Relaxed structures: GaAl2P3

A uniaxial stress strained GaAl2P3 along [001]. Positive strain is tensile. Indices refer to the conventional cell of the ordered crystal (Cm). On the hexagonal axes of the simpler crystal in which Al and Ga aren't told apart, [001] is of the type <0001>. The atoms and the rest of the lattice relaxed, so that the only stress is the imposed one.

GaAl2P3 (Cm), relaxed in PBE (VASP):
{"group": "Cm", "cell": {"a": 20.174, "b": 3.887, "c": 6.386, "beta": 90.01}, "sites": [["Al", "2a", 0.0555, 0.5, 0.9997], ["Al", "2a", 0.2223, 0, 0.9998], ["Al", "2a", 0.2777, 0.5, 0.5001], ["Al", "2a", 0.3889, 0.5, 0.9995], ["Ga", "2a", 0.1111, 0, 0.5013], ["Ga", "2a", 0.4445, 0, 0.5009], ["P", "2a", 0.0556, 0.5, 0.3743], ["P", "2a", 0.1111, 0, 0.8762], ["P", "2a", 0.2225, 0, 0.3743], ["P", "2a", 0.2777, 0.5, 0.8743], ["P", "2a", 0.3887, 0.5, 0.3739], ["P", "2a", 0.4444, 0, 0.8758]]}

GaAl2P3 (Cm), +1.5% uniaxial strain along [001], relaxed in PBE (VASP):
12
Lattice="0.0001 0 3.8769 6.4816 0.0001 -0.0001 -0.0021 10.0603 -1.9387" pbc="T T T"
P 4.064 2.24 0.001
Al 6.477 2.236 0
P 0.821 4.473 -0.001
Al 3.231 4.473 0
P 4.06 8.942 -0.001
Al 6.474 8.943 -0.001
P 0.813 1.119 1.939
Ga 3.229 1.118 1.94
P 4.062 5.583 1.938
Al 6.474 5.587 1.938
P 0.809 7.825 1.938
Ga 3.225 7.825 1.938

GaAl2P3 (Cm), +3% uniaxial strain along [001], relaxed in PBE (VASP):
12
Lattice="0.0001 0 3.8676 6.5774 0.0001 -0.0001 -0.0022 10.0357 -1.934" pbc="T T T"
P 4.13 2.236 0.001
Al 6.566 2.231 0
P 0.839 4.462 -0.001
Al 3.271 4.462 0
P 4.125 8.92 -0.001
Al 6.563 8.921 -0.001
P 0.831 1.116 1.934
Ga 3.272 1.116 1.935
P 4.128 5.568 1.933
Al 6.563 5.574 1.933
P 0.827 7.805 1.933
Ga 3.268 7.805 1.933

GaAl2P3 (Cm), +4.5% uniaxial strain along [001], relaxed in PBE (VASP):
12
Lattice="0.0001 0 3.8592 6.6732 0.0001 -0.0001 -0.0023 10.0136 -1.9297" pbc="T T T"
P 4.195 2.232 0.001
Al 6.657 2.226 0
P 0.856 4.452 0
Al 3.313 4.453 0
P 4.189 8.901 -0.001
Al 6.654 8.901 -0.001
P 0.848 1.114 1.93
Ga 3.316 1.114 1.931
P 4.193 5.554 1.929
Al 6.654 5.561 1.929
P 0.844 7.788 1.929
Ga 3.312 7.787 1.929

GaAl2P3 (Cm), +4.5% uniaxial strain along [001], other dimensions held, relaxed in PBE (VASP):
12
Lattice="0.0001 0 3.8869 6.6732 0.0002 -0.0001 -0.0021 10.0873 -1.9437" pbc="T T T"
P 4.192 2.249 0.001
Al 6.661 2.242 0
P 0.853 4.485 0
Al 3.316 4.485 0
P 4.187 8.966 -0.001
Al 6.658 8.967 -0.001
P 0.844 1.122 1.944
Ga 3.319 1.122 1.945
P 4.19 5.595 1.943
Al 6.658 5.602 1.943
P 0.84 7.845 1.943
Ga 3.315 7.844 1.943
